Relaxed structures from a DFT study of Ti on Nb's site in LiNbO3 (R3c)

They can include metastable forms and reference structures, such as a clean host or a free molecule. Learned potentials proposed many of the starting structures, and made any amorphous part.

A periodic cell (Li38Nb37O114Ti, charge +2, atomic moments summing to 0.8 μB), relaxed in r2SCAN:
190
Lattice="7.7065 10.3818 4.6279 12.8441 -1.4831 -4.6279 -5.1376 11.8649 -4.6279" pbc="T T T"
O 8.442 8.883 -7.717
O 6.018 10.423 -7.743
O 8.507 11.612 -7.685
Li 10.332 8.819 -7.061
Li 7.746 13.37 -7.06
Li 5.017 8.835 -6.926
Ti 7.464 10.047 -6.701
Nb 10.267 5.954 -6.236
Nb 2.54 10.381 -6.239
Nb 10.277 14.843 -6.238
O 6.659 8.985 -5.476
O 12.147 3.036 -5.356
O 9.281 4.604 -5.355
O 4.435 7.471 -5.383
O 9.57 7.574 -5.4
O 11.699 9.095 -5.365
O 4.224 10.224 -5.377
O 4.118 13.437 -5.357
O 6.815 14.487 -5.376
O 11.95 14.651 -5.359
O 9.574 16.378 -5.354
O 11.842 17.91 -5.354
O 6.817 5.754 -5.346
O 11.924 5.789 -5.335
O 1.559 9.022 -5.348
O -0.907 10.211 -5.348
O 1.85 11.919 -5.346
O 12.129 11.944 -5.345
O 9.274 13.494 -5.317
O 8.738 10.804 -5.24
O 7.589 11.497 -5.201
Li 7.693 7.453 -4.651
Li 10.267 3.011 -4.641
Li 2.574 7.421 -4.609
Li 12.883 7.42 -4.644
Li -0.054 11.871 -4.618
Li 7.687 16.319 -4.636
Li 12.811 16.304 -4.631
Li 4.937 11.846 -4.485
Li 10.329 11.992 -4.483
Nb 10.187 0.05 -3.999
Nb 5.157 8.899 -3.962
Nb 15.363 17.677 -4.012
Nb 7.698 4.453 -3.907
Nb 12.844 4.455 -3.92
Nb 10.321 8.773 -3.854
Nb 0.009 8.908 -3.911
Nb -2.659 13.326 -3.897
Nb 2.514 13.341 -3.934
Nb 12.851 13.367 -3.917
Nb 10.274 17.773 -3.9
Nb 7.777 13.455 -3.846
O 8.566 -0.166 -3.061
O 8.719 3.07 -3.054
O 6.148 7.545 -3.074
O -1.683 8.699 -3.055
O 3.482 8.714 -3.068
O 8.58 8.741 -3.097
O 13.695 8.696 -3.068
O 10.885 10.434 -3.103
O 16.082 10.435 -3.061
O 5.82 10.462 -3.097
O 6.047 13.126 -3.121
O 16.305 13.164 -3.058
O 3.245 14.879 -3.052
O 0.99 16.429 -3.057
O 6.156 16.415 -3.056
O 16.392 16.42 -3.052
O 3.467 17.603 -3.059
O 13.728 17.609 -3.068
O 5.802 1.538 -3.042
O 10.976 1.468 -3.024
O 3.556 3.083 -3.029
O 13.837 3.094 -3.043
O 11.182 4.231 -3.023
O 6.038 4.266 -3.035
O 3.261 5.991 -3.035
O 8.408 5.982 -3.04
O 13.522 5.992 -3.032
O 0.991 7.542 -3.043
O 11.24 7.453 -2.988
O 0.647 10.449 -3.014
O -1.64 11.975 -3.024
O 3.534 11.997 -3.05
O 13.832 11.98 -3.045
O 8.706 12.058 -2.954
O 0.846 13.176 -3.033
O 11.186 13.172 -3.031
O -1.95 14.865 -3.021
O 8.456 14.943 -2.995
O 13.544 14.896 -3.043
O 11.273 16.416 -3.039
O 8.598 17.63 -3.02
O 10.93 19.334 -3.037
Li 7.672 1.495 -2.308
Li -0.005 5.943 -2.3
Li 5.145 5.935 -2.312
Li 15.418 5.921 -2.307
Li 2.56 10.378 -2.311
Li 7.709 10.393 -2.319
Li 12.814 10.367 -2.327
Li -0.042 14.849 -2.318
Li 5.154 14.814 -2.327
Li 15.423 14.817 -2.285
Li 7.699 19.294 -2.306
Li 10.266 5.855 -2.247
Li 10.32 14.836 -2.244
Nb 5.099 2.946 -1.59
Nb 10.252 2.92 -1.616
Nb -0.024 2.975 -1.615
Nb 2.584 7.417 -1.617
Nb 7.706 7.416 -1.617
Nb 12.89 7.401 -1.567
Nb 17.967 7.402 -1.613
Nb -0.033 11.904 -1.607
Nb 5.142 11.861 -1.612
Nb 10.27 11.855 -1.577
Nb 15.366 11.857 -1.634
Nb 2.586 16.26 -1.648
Nb 12.848 16.304 -1.592
Nb 7.701 16.36 -1.564
Nb 5.133 20.752 -1.612
O 1.87 0.055 -0.75
O 1.893 8.972 -0.755
O 7.027 8.963 -0.754
O 17.269 8.954 -0.762
O 19.527 10.501 -0.758
O 11.976 11.668 -0.754
O 4.474 13.422 -0.767
O 1.864 17.837 -0.763
O 4.137 19.382 -0.754
O 4.113 1.607 -0.704
O 1.637 2.779 -0.711
O 6.804 2.778 -0.734
O 4.444 4.506 -0.726
O 9.629 4.465 -0.721
O 11.868 6.042 -0.718
O 1.565 6.073 -0.73
O 6.711 6.062 -0.741
O 4.249 7.24 -0.731
O 9.382 7.215 -0.737
O 14.548 7.245 -0.711
O 12.155 8.946 -0.745
O 4.132 10.519 -0.737
O 9.295 10.483 -0.721
O 14.429 10.491 -0.732
O 1.615 11.683 -0.714
O 6.815 11.686 -0.744
O 17.084 11.698 -0.739
O 9.611 13.403 -0.699
O 14.741 13.402 -0.733
O 1.578 14.942 -0.736
O 11.852 14.949 -0.721
O 6.719 14.964 -0.732
O 4.241 16.147 -0.735
O 9.377 16.151 -0.697
O 6.994 17.884 -0.72
O 1.666 20.579 -0.746
Li 2.552 4.443 0.006
Li 7.706 4.449 -0.02
Li 5.138 8.903 -0.004
Li 10.272 8.88 0.015
Li 15.406 8.885 0.021
Li 2.581 13.333 -0.003
Li 7.705 13.348 0.01
Li 12.846 13.341 0.019
Li 5.14 17.808 0.018
Nb 5.133 5.927 0.701
Nb 10.289 5.925 0.714
Nb 2.551 10.367 0.705
Nb 7.7 10.375 0.703
Nb 12.829 10.382 0.705
Nb 5.135 14.843 0.705
Nb 10.269 14.833 0.727
O 3.459 5.743 1.592
O 5.809 7.468 1.579
O 10.962 7.469 1.582
O 3.541 9.01 1.575
O 8.691 9.013 1.576
O 13.826 9.016 1.579
O 6.021 10.19 1.568
O 11.158 10.195 1.576
O 8.374 11.918 1.584
O 6.122 13.472 1.568
O 8.592 14.657 1.596
O 5.805 16.382 1.608
Li 7.706 7.409 2.266
Li 5.133 11.852 2.272
Li 10.257 11.852 2.334
Li 7.694 10.401 4.395

A periodic cell (Li16Nb15O48Ti, charge +3), relaxed in HSE06:
80
Lattice="-5.1376 -8.8986 0 -10.2753 0 0 -5.1376 -2.9662 -9.2559" pbc="T T T"
Li -12.796 -7.37 -9.23
Li -7.748 -7.403 -9.218
Nb -17.74 -10.326 -8.661
Nb -15.412 -5.99 -8.568
Nb -10.271 -5.946 -8.555
Nb -12.913 -10.359 -8.537
O -14.519 -10.604 -7.654
O -11.906 -6.237 -7.662
O -6.744 -6.107 -7.65
O -14.733 -4.422 -7.654
O -12.219 -8.941 -7.58
O -17.305 -8.841 -7.64
O -14.397 -7.245 -7.642
O -9.228 -7.204 -7.647
O -9.759 -4.394 -7.642
O -6.895 -2.958 -7.645
O -11.949 -2.789 -7.587
O -9.337 -10.475 -7.518
Li -12.781 -4.546 -7.106
Li -10.302 -8.74 -7.007
Li -7.961 -4.569 -6.955
Li -15.388 -8.888 -6.888
Ti -5.518 -3.35 -6.581
Nb -12.85 -7.411 -6.201
Nb -7.66 -7.389 -6.214
Nb -10.337 -2.946 -6.19
O -4.03 -2.028 -6.158
O -10.391 -10.57 -5.548
O -8.352 -5.866 -5.359
O -16.06 -10.308 -5.328
O -13.849 -8.713 -5.322
O -8.673 -8.624 -5.272
O -11.202 -7.701 -5.337
O -16.317 -7.593 -5.315
O -13.451 -5.832 -5.335
O -6.162 -4.367 -5.314
O -11.413 -4.239 -5.313
O -8.723 -3.204 -5.312
Li -10.235 -5.926 -4.805
Li -15.37 -5.923 -4.593
Li -7.606 -10.207 -4.518
Li -7.923 -1.512 -4.497
Nb -15.407 -8.862 -3.895
Nb -10.184 -8.842 -3.864
Nb -7.678 -4.491 -3.91
Nb -12.757 -4.62 -3.785
O -11.863 -9.208 -3.127
O -4.196 -4.682 -3.052
O -12.255 -2.967 -3.083
O -7.096 -2.949 -3.059
O -4.09 -1.329 -3.054
O -6.751 -9.125 -3.012
O -14.767 -7.363 -2.985
O -6.729 -5.773 -2.973
O -9.383 -4.702 -3.015
O -9.265 -1.281 -3.014
O -9.591 -7.392 -2.942
O -11.845 -5.906 -2.905
Li -12.857 -7.566 -2.38
Li -5.125 -2.986 -2.39
Li -10.285 -2.891 -2.395
Li -7.639 -7.476 -2.297
Nb -5.142 -5.951 -1.552
Nb -10.163 -5.856 -1.606
Nb -7.679 -1.51 -1.597
Nb -2.58 -1.509 -1.587
O -11.189 -1.747 -0.759
O -8.326 -8.867 -0.729
O -13.416 -8.846 -0.746
O -11.173 -7.272 -0.664
O -6.127 -7.266 -0.665
O -8.597 -6.124 -0.651
O -10.92 -4.441 -0.679
O -5.766 -4.425 -0.704
O -8.69 -2.801 -0.711
O -3.568 -2.808 -0.697
O -6.05 -1.716 -0.724
O -13.801 -6.181 -0.612
Li -15.368 -8.948 -0.417
Li -5.055 -0.093 -0.024

A periodic cell (Li16Nb15O48Ti, charge +2, net moment 1 μB), relaxed in HSE06:
80
Lattice="-5.1376 -8.8986 0 -10.2753 0 0 -5.1376 -2.9662 -9.2559" pbc="T T T"
Li -7.734 -7.444 -9.245
Nb -12.893 -10.335 -8.554
Nb -15.42 -6.036 -8.597
Nb -10.253 -5.933 -8.56
Nb -18.059 -10.397 -8.531
O -9.418 -10.661 -7.738
O -14.5 -10.582 -7.655
O -14.393 -7.272 -7.664
O -9.25 -7.237 -7.669
O -11.895 -6.234 -7.674
O -6.74 -6.163 -7.665
O -14.679 -4.483 -7.673
O -6.801 -2.895 -7.701
O -11.887 -2.802 -7.658
O -17.398 -8.875 -7.645
O -12.17 -8.938 -7.578
O -9.714 -4.41 -7.637
Li -10.213 -8.862 -7.11
Li -12.731 -4.557 -7.104
Li -15.441 -8.893 -6.931
Li -7.857 -4.519 -6.925
Ti -5.372 -3.313 -6.668
Nb -12.831 -7.419 -6.21
Nb -7.697 -7.426 -6.231
Nb -10.339 -2.913 -6.238
O -6.197 -4.314 -5.456
O -13.442 -5.851 -5.354
O -8.363 -5.894 -5.378
O -11.456 -4.193 -5.358
O -16.073 -10.303 -5.344
O -13.85 -8.717 -5.34
O -8.726 -8.702 -5.31
O -11.2 -7.713 -5.319
O -16.348 -7.618 -5.337
O -8.729 -3.193 -5.345
O -4.105 -2.517 -5.242
O -5.201 -1.82 -5.224
Li -10.225 -5.879 -4.704
Li -5.134 -5.882 -4.667
Li -7.617 -10.24 -4.481
Li -7.929 -1.508 -4.51
Nb -15.402 -8.855 -3.905
Nb -7.706 -4.462 -3.942
Nb -10.18 -8.796 -3.829
Nb -12.756 -4.567 -3.818
O -11.858 -9.165 -3.113
O -6.694 -5.746 -3.053
O -9.348 -4.68 -3.053
O -4.203 -4.644 -3.1
O -12.244 -2.943 -3.057
O -7.073 -2.914 -3.097
O -6.748 -9.11 -3.009
O -14.758 -7.355 -3.024
O -11.814 -5.851 -2.975
O -9.266 -1.293 -3.046
O -4.1 -1.244 -2.951
O -9.548 -7.327 -2.949
Li -5.118 -2.957 -2.36
Li -10.259 -2.941 -2.396
Li -12.846 -7.49 -2.279
Li -7.605 -7.414 -2.308
Nb -5.134 -5.91 -1.614
Nb -7.679 -1.515 -1.621
Nb -2.556 -1.474 -1.554
Nb -10.229 -5.944 -1.546
O -13.428 -8.848 -0.786
O -8.332 -8.843 -0.701
O -11.23 -7.225 -0.697
O -6.151 -7.212 -0.734
O -13.778 -6.144 -0.725
O -10.922 -4.399 -0.724
O -5.755 -4.389 -0.744
O -8.682 -2.812 -0.744
O -3.546 -2.796 -0.689
O -11.175 -1.697 -0.719
O -6.061 -1.706 -0.722
O -8.6 -6.095 -0.644
Li -15.374 -8.863 -0.289
Li -7.644 -4.391 -0.014
Li -5.163 -0.014 -0.001

A periodic cell (Li16Nb15O48Ti, charge +1), relaxed in HSE06:
80
Lattice="-5.1376 -8.8986 0 -10.2753 0 0 -5.1376 -2.9662 -9.2559" pbc="T T T"
Li -12.829 -7.365 -9.242
Li -7.712 -7.401 -9.242
Nb -17.731 -10.365 -8.66
Nb -12.856 -10.332 -8.54
Nb -15.43 -5.923 -8.536
Nb -10.269 -5.946 -8.528
O -9.29 -7.268 -7.651
O -14.412 -7.239 -7.653
O -6.818 -6.184 -7.69
O -11.924 -6.136 -7.671
O -14.89 -4.426 -7.677
O -11.743 -2.822 -7.716
O -6.71 -2.784 -7.676
O -14.45 -10.593 -7.647
O -17.301 -8.882 -7.649
O -12.213 -8.843 -7.632
O -9.628 -4.436 -7.64
O -9.099 -10.747 -7.292
Li -7.736 -4.506 -6.975
Li -12.939 -4.369 -7.036
Li -15.378 -8.878 -6.906
Li -10.288 -8.864 -6.83
Ti -5.445 -2.908 -6.27
Nb -12.864 -7.36 -6.238
Nb -7.704 -7.409 -6.227
Nb -10.285 -2.975 -6.211
O -13.819 -2.572 -6.094
O -16.018 -10.33 -5.36
O -8.322 -5.883 -5.351
O -13.493 -5.764 -5.374
O -11.015 -10.314 -5.336
O -13.861 -8.656 -5.337
O -8.749 -8.683 -5.344
O -16.359 -7.62 -5.327
O -11.254 -7.589 -5.327
O -6.139 -4.265 -5.283
O -11.345 -4.246 -5.318
O -8.661 -3.193 -5.324
Li -7.694 -10.297 -4.701
Li -10.19 -5.976 -4.686
Li -5.134 -5.901 -4.654
Li -12.891 -10.353 -4.62
Nb -15.416 -8.886 -3.906
Nb -10.316 -8.941 -3.921
Nb -7.643 -4.45 -3.923
Nb -12.779 -4.601 -3.836
O -6.785 -9.13 -3.057
O -9.37 -4.705 -3.053
O -12.274 -2.95 -3.128
O -11.936 -9.126 -3.001
O -14.775 -7.371 -3.01
O -9.664 -7.403 -3.033
O -6.712 -5.768 -2.993
O -4.191 -4.672 -3.044
O -7.103 -2.947 -2.993
O -9.28 -1.293 -3.022
O -4.161 -1.336 -3.05
O -11.876 -5.873 -2.943
Li -7.707 -7.473 -2.375
Li -10.291 -2.94 -2.352
Li -12.88 -7.51 -2.335
Li -5.143 -2.993 -2.313
Nb -5.139 -5.955 -1.572
Nb -10.161 -5.882 -1.647
Nb -7.716 -1.49 -1.569
Nb -2.599 -1.502 -1.627
O -11.231 -1.764 -0.776
O -13.485 -8.867 -0.663
O -8.317 -8.869 -0.734
O -11.197 -7.289 -0.705
O -6.109 -7.265 -0.686
O -8.584 -6.129 -0.71
O -10.922 -4.478 -0.743
O -5.764 -4.431 -0.714
O -8.73 -2.803 -0.714
O -3.591 -2.803 -0.728
O -6.08 -1.717 -0.709
O -13.795 -6.205 -0.616
Li -10.31 -0.101 -0.05
Li -5.071 -0.075 -0.013

A periodic cell (Li16Nb15O48Ti, net moment 1 μB), relaxed in HSE06:
80
Lattice="-5.1376 -8.8986 0 -10.2753 0 0 -5.1376 -2.9662 -9.2559" pbc="T T T"
Li -20.535 -11.852 -9.254
Nb -12.863 -10.363 -8.566
Nb -18.02 -10.38 -8.533
Nb -15.394 -5.897 -8.521
Nb -10.254 -5.942 -8.548
O -14.493 -10.598 -7.676
O -9.358 -10.612 -7.683
O -17.35 -8.863 -7.66
O -12.219 -8.88 -7.657
O -9.272 -7.253 -7.665
O -14.404 -7.239 -7.66
O -11.904 -6.177 -7.681
O -6.768 -6.157 -7.672
O -9.656 -4.421 -7.652
O -11.864 -2.805 -7.666
O -6.728 -2.807 -7.664
O -14.774 -4.41 -7.616
Li -12.813 -4.508 -7.057
Li -15.42 -8.885 -6.964
Li -10.263 -8.946 -6.936
Li -7.714 -4.47 -6.94
Ti -5.341 -2.943 -6.325
Nb -12.845 -7.41 -6.228
Nb -7.697 -7.418 -6.236
Nb -10.296 -2.941 -6.245
O -10.888 -10.376 -5.367
O -16.052 -10.322 -5.361
O -13.848 -8.722 -5.352
O -13.468 -5.874 -5.361
O -8.343 -5.897 -5.369
O -11.366 -4.24 -5.377
O -6.188 -4.234 -5.374
O -8.7 -8.726 -5.35
O -16.345 -7.619 -5.341
O -11.217 -7.644 -5.349
O -8.692 -3.178 -5.339
O -13.825 -3.066 -5.285
Li -5.141 -5.874 -4.697
Li -7.674 -10.318 -4.636
Li -10.244 -5.941 -4.633
Li -7.7 -1.495 -4.627
Nb -15.394 -8.887 -3.911
Nb -10.268 -8.935 -3.934
Nb -12.807 -4.483 -3.891
Nb -7.684 -4.453 -3.937
O -9.343 -4.698 -3.066
O -4.202 -4.65 -3.065
O -11.905 -9.143 -3.048
O -6.761 -9.123 -3.038
O -14.761 -7.375 -3.032
O -9.642 -7.415 -3.039
O -11.84 -5.801 -3.031
O -6.693 -5.765 -3.047
O -12.19 -2.955 -3.018
O -7.087 -2.937 -3.029
O -9.275 -1.312 -3.037
O -4.115 -1.336 -3.041
Li -7.702 -7.426 -2.356
Li -12.822 -7.446 -2.302
Li -10.242 -2.992 -2.329
Li -5.138 -2.971 -2.343
Nb -10.269 -5.942 -1.603
Nb -5.135 -5.935 -1.61
Nb -7.7 -1.482 -1.604
Nb -2.557 -1.491 -1.597
O -13.47 -8.855 -0.736
O -8.34 -8.87 -0.728
O -11.269 -7.245 -0.726
O -6.137 -7.239 -0.724
O -8.617 -6.151 -0.721
O -13.776 -6.142 -0.725
O -10.885 -4.426 -0.729
O -5.766 -4.412 -0.738
O -8.707 -2.787 -0.714
O -3.562 -2.8 -0.717
O -11.205 -1.693 -0.703
O -6.071 -1.704 -0.719
Li -10.294 -8.899 -0.025
Li -12.811 -4.455 -0.008
Li -7.698 -4.437 -0.021

A periodic cell (Li16Nb15O48Ti, charge -1), relaxed in HSE06:
80
Lattice="-5.1376 -8.8986 0 -10.2753 0 0 -5.1376 -2.9662 -9.2559" pbc="T T T"
Li -5.137 -2.961 -9.174
Nb -18 -10.384 -8.534
Nb -12.829 -10.395 -8.535
Nb -15.403 -5.912 -8.533
Nb -10.272 -5.929 -8.53
O -14.484 -10.599 -7.672
O -9.321 -10.616 -7.652
O -17.345 -8.857 -7.667
O -12.214 -8.851 -7.675
O -9.29 -7.252 -7.657
O -14.411 -7.249 -7.668
O -6.779 -6.159 -7.681
O -11.913 -6.132 -7.661
O -9.625 -4.419 -7.655
O -11.833 -2.794 -7.676
O -6.701 -2.765 -7.651
O -14.804 -4.424 -7.645
Li -15.412 -8.901 -6.979
Li -10.284 -8.973 -6.933
Li -12.893 -4.415 -6.931
Li -7.629 -4.431 -6.939
Nb -12.846 -7.418 -6.232
Nb -7.705 -7.413 -6.233
Nb -10.279 -2.961 -6.232
Ti -5.138 -2.964 -6.183
O -16.056 -10.338 -5.357
O -13.847 -8.734 -5.356
O -11.217 -7.633 -5.354
O -8.335 -5.893 -5.363
O -11.282 -4.271 -5.363
O -10.868 -10.333 -5.339
O -8.69 -8.722 -5.345
O -16.344 -7.622 -5.347
O -13.485 -5.911 -5.349
O -6.173 -4.244 -5.341
O -13.796 -3.218 -5.331
O -8.66 -3.159 -5.334
Li -12.807 -10.39 -4.676
Li -5.146 -5.89 -4.676
Li -2.599 -1.506 -4.671
Li -10.273 -5.928 -4.621
Nb -15.411 -8.896 -3.912
Nb -10.286 -8.937 -3.94
Nb -12.872 -4.418 -3.942
Nb -7.663 -4.436 -3.942
O -9.659 -7.395 -3.059
O -11.849 -5.736 -3.061
O -9.319 -4.678 -3.066
O -11.922 -9.124 -3.041
O -6.771 -9.106 -3.032
O -14.77 -7.387 -3.027
O -6.693 -5.763 -3.039
O -4.206 -4.669 -3.024
O -12.211 -2.916 -3.038
O -7.072 -2.928 -3.016
O -9.287 -1.313 -3.029
O -4.136 -1.312 -3.02
Li -12.818 -7.395 -2.333
Li -7.734 -7.405 -2.335
Li -10.266 -3 -2.338
Li -5.134 -2.968 -2.33
Nb -10.278 -5.93 -1.636
Nb -5.142 -5.934 -1.6
Nb -7.71 -1.475 -1.6
Nb -2.564 -1.481 -1.599
O -11.289 -7.234 -0.752
O -10.899 -4.409 -0.751
O -13.487 -8.862 -0.717
O -8.34 -8.865 -0.718
O -6.139 -7.246 -0.721
O -8.649 -6.156 -0.744
O -13.788 -6.143 -0.712
O -5.776 -4.413 -0.723
O -8.709 -2.79 -0.721
O -3.57 -2.794 -0.723
O -11.213 -1.688 -0.71
O -6.079 -1.689 -0.714
Li -10.285 -8.868 -0.024
Li -12.816 -4.453 -0.025
Li -7.723 -4.467 -0.025

A periodic cell (Li16Nb15O48Ti, charge +3), relaxed in DD-RSH-CAM:
80
Lattice="-5.1376 -8.8986 0 -10.2753 0 0 -5.1376 -2.9662 -9.2559" pbc="T T T"
Li -12.792 -7.364 -9.233
Li -7.753 -7.398 -9.216
Nb -17.739 -10.32 -8.666
Nb -15.415 -5.989 -8.566
Nb -10.273 -5.948 -8.552
Nb -12.919 -10.363 -8.534
O -14.51 -10.619 -7.651
O -11.894 -6.248 -7.661
O -6.734 -6.132 -7.65
O -12.24 -8.946 -7.583
O -17.325 -8.847 -7.641
O -14.389 -7.217 -7.637
O -9.226 -7.19 -7.646
O -14.763 -4.423 -7.645
O -9.774 -4.405 -7.638
O -6.891 -2.941 -7.639
O -11.941 -2.768 -7.595
O -9.333 -10.477 -7.515
Li -12.78 -4.544 -7.127
Li -10.306 -8.739 -7.019
Li -7.973 -4.571 -6.961
Li -15.388 -8.884 -6.888
Ti -5.528 -3.335 -6.583
Nb -12.844 -7.415 -6.198
Nb -7.667 -7.394 -6.212
Nb -10.342 -2.948 -6.189
O -4.038 -2.021 -6.181
O -10.386 -10.57 -5.569
O -8.335 -5.87 -5.361
O -16.041 -10.311 -5.327
O -13.861 -8.692 -5.322
O -8.685 -8.612 -5.272
O -11.21 -7.718 -5.339
O -16.337 -7.611 -5.314
O -13.423 -5.848 -5.323
O -6.173 -4.342 -5.31
O -11.427 -4.217 -5.31
O -8.747 -3.224 -5.307
Li -10.221 -5.927 -4.822
Li -15.37 -5.919 -4.598
Li -7.597 -10.191 -4.518
Li -7.954 -1.513 -4.483
Nb -15.409 -8.858 -3.897
Nb -10.184 -8.838 -3.863
Nb -7.672 -4.492 -3.913
Nb -12.744 -4.624 -3.777
O -11.846 -9.223 -3.124
O -4.176 -4.7 -3.052
O -12.266 -2.981 -3.067
O -7.123 -2.953 -3.056
O -4.078 -1.313 -3.062
O -6.741 -9.141 -3.015
O -14.788 -7.37 -2.982
O -6.717 -5.752 -2.974
O -9.366 -4.727 -3.006
O -9.257 -1.262 -3.016
O -9.607 -7.402 -2.934
O -11.831 -5.892 -2.895
Li -12.861 -7.567 -2.386
Li -5.12 -2.989 -2.393
Li -10.278 -2.881 -2.391
Li -7.631 -7.481 -2.3
Nb -10.157 -5.857 -1.606
Nb -7.675 -1.507 -1.598
Nb -2.578 -1.511 -1.587
Nb -5.138 -5.957 -1.55
O -13.398 -8.848 -0.751
O -11.202 -1.756 -0.756
O -8.31 -8.875 -0.728
O -11.182 -7.251 -0.65
O -6.13 -7.255 -0.67
O -10.884 -4.441 -0.675
O -5.744 -4.432 -0.7
O -8.694 -2.771 -0.702
O -3.575 -2.787 -0.691
O -6.063 -1.733 -0.72
O -13.808 -6.2 -0.612
O -8.605 -6.145 -0.649
Li -15.367 -8.952 -0.444
Li -5.05 -0.1 -0.028

A periodic cell (Li16Nb15O48Ti, charge +2, net moment 1 μB), relaxed in DD-RSH-CAM:
80
Lattice="-5.1376 -8.8986 0 -10.2753 0 0 -5.1376 -2.9662 -9.2559" pbc="T T T"
Li -7.739 -7.446 -9.244
Nb -12.898 -10.34 -8.554
Nb -15.422 -6.039 -8.593
Nb -10.254 -5.934 -8.554
Nb -18.058 -10.4 -8.538
O -9.405 -10.679 -7.748
O -14.491 -10.601 -7.653
O -14.385 -7.248 -7.659
O -9.248 -7.223 -7.669
O -11.884 -6.246 -7.671
O -6.73 -6.187 -7.666
O -14.714 -4.488 -7.661
O -6.795 -2.873 -7.698
O -11.887 -2.786 -7.658
O -17.427 -8.884 -7.64
O -12.19 -8.942 -7.582
O -9.734 -4.415 -7.636
Li -10.217 -8.856 -7.139
Li -12.732 -4.566 -7.118
Li -15.441 -8.894 -6.931
Li -7.866 -4.516 -6.92
Ti -5.381 -3.297 -6.672
Nb -12.824 -7.425 -6.205
Nb -7.7 -7.426 -6.229
Nb -10.346 -2.917 -6.236
O -6.211 -4.285 -5.454
O -8.343 -5.896 -5.378
O -11.468 -4.171 -5.354
O -16.056 -10.307 -5.345
O -13.859 -8.701 -5.339
O -8.729 -8.676 -5.302
O -11.212 -7.736 -5.315
O -16.362 -7.637 -5.337
O -13.414 -5.866 -5.344
O -8.754 -3.213 -5.341
O -4.121 -2.502 -5.256
O -5.201 -1.804 -5.246
Li -10.201 -5.881 -4.707
Li -5.136 -5.872 -4.673
Li -7.612 -10.228 -4.473
Li -7.958 -1.512 -4.5
Nb -15.403 -8.85 -3.909
Nb -7.703 -4.461 -3.946
Nb -10.178 -8.793 -3.823
Nb -12.743 -4.569 -3.816
O -11.838 -9.179 -3.103
O -6.68 -5.722 -3.055
O -9.328 -4.701 -3.051
O -4.179 -4.662 -3.1
O -7.101 -2.914 -3.095
O -9.256 -1.272 -3.051
O -6.734 -9.129 -3.013
O -14.781 -7.36 -3.021
O -11.799 -5.836 -2.968
O -12.256 -2.956 -3.045
O -4.086 -1.231 -2.961
O -9.563 -7.335 -2.942
Li -5.116 -2.96 -2.364
Li -10.248 -2.937 -2.396
Li -12.851 -7.49 -2.274
Li -7.595 -7.416 -2.315
Nb -5.135 -5.912 -1.616
Nb -7.678 -1.514 -1.622
Nb -2.557 -1.475 -1.553
Nb -10.226 -5.948 -1.543
O -13.409 -8.85 -0.789
O -8.309 -8.848 -0.702
O -11.231 -7.206 -0.692
O -6.155 -7.195 -0.74
O -13.789 -6.16 -0.728
O -10.89 -4.404 -0.717
O -5.734 -4.395 -0.741
O -8.687 -2.786 -0.737
O -3.557 -2.776 -0.686
O -11.188 -1.712 -0.719
O -6.074 -1.724 -0.719
O -8.606 -6.116 -0.64
Li -15.373 -8.864 -0.314
Li -7.643 -4.385 -0.018
Li -5.166 -0.017 -0.001

A periodic cell (Li16Nb15O48Ti, charge +1), relaxed in DD-RSH-CAM:
80
Lattice="-5.1376 -8.8986 0 -10.2753 0 0 -5.1376 -2.9662 -9.2559" pbc="T T T"
Li -12.828 -7.363 -9.244
Li -7.71 -7.398 -9.241
Nb -17.728 -10.361 -8.664
Nb -12.86 -10.329 -8.541
Nb -15.433 -5.921 -8.533
Nb -10.271 -5.945 -8.526
O -11.914 -6.156 -7.671
O -6.808 -6.205 -7.685
O -14.915 -4.426 -7.682
O -11.739 -2.8 -7.71
O -6.7 -2.763 -7.664
O -14.438 -10.61 -7.646
O -17.328 -8.888 -7.646
O -12.239 -8.845 -7.63
O -14.405 -7.213 -7.643
O -9.283 -7.244 -7.648
O -9.65 -4.438 -7.638
O -9.121 -10.762 -7.302
Li -7.747 -4.515 -6.98
Li -12.952 -4.358 -7.041
Li -15.379 -8.876 -6.905
Li -10.295 -8.845 -6.821
Ti -5.446 -2.891 -6.284
Nb -12.862 -7.358 -6.229
Nb -7.707 -7.41 -6.225
Nb -10.287 -2.978 -6.205
O -13.839 -2.571 -6.119
O -15.998 -10.334 -5.358
O -13.473 -5.766 -5.366
O -11.004 -10.313 -5.335
O -8.762 -8.668 -5.348
O -13.871 -8.636 -5.335
O -16.374 -7.64 -5.325
O -11.263 -7.598 -5.327
O -8.302 -5.889 -5.35
O -11.358 -4.225 -5.311
O -6.142 -4.23 -5.283
O -8.677 -3.207 -5.325
Li -7.697 -10.293 -4.723
Li -10.174 -5.988 -4.69
Li -5.134 -5.89 -4.661
Li -12.885 -10.35 -4.623
Nb -15.415 -8.891 -3.904
Nb -10.316 -8.941 -3.919
Nb -7.632 -4.444 -3.934
Nb -12.768 -4.609 -3.825
O -6.774 -9.147 -3.057
O -9.348 -4.727 -3.051
O -12.294 -2.961 -3.116
O -4.154 -1.323 -3.056
O -11.92 -9.141 -2.996
O -14.797 -7.38 -3.004
O -9.677 -7.411 -3.033
O -6.699 -5.745 -2.999
O -4.173 -4.698 -3.037
O -7.12 -2.95 -2.988
O -9.267 -1.278 -3.025
O -11.862 -5.866 -2.938
Li -7.7 -7.478 -2.384
Li -10.284 -2.934 -2.353
Li -12.878 -7.519 -2.347
Li -5.138 -2.999 -2.312
Nb -10.153 -5.883 -1.659
Nb -5.138 -5.961 -1.566
Nb -7.713 -1.492 -1.57
Nb -2.6 -1.498 -1.625
O -11.246 -1.78 -0.774
O -13.462 -8.873 -0.666
O -8.3 -8.875 -0.732
O -11.203 -7.268 -0.698
O -6.118 -7.25 -0.683
O -8.594 -6.154 -0.704
O -10.892 -4.481 -0.745
O -5.739 -4.435 -0.71
O -8.739 -2.785 -0.711
O -3.6 -2.782 -0.725
O -6.092 -1.732 -0.702
O -13.807 -6.221 -0.623
Li -10.312 -0.108 -0.064
Li -5.07 -0.076 -0.013
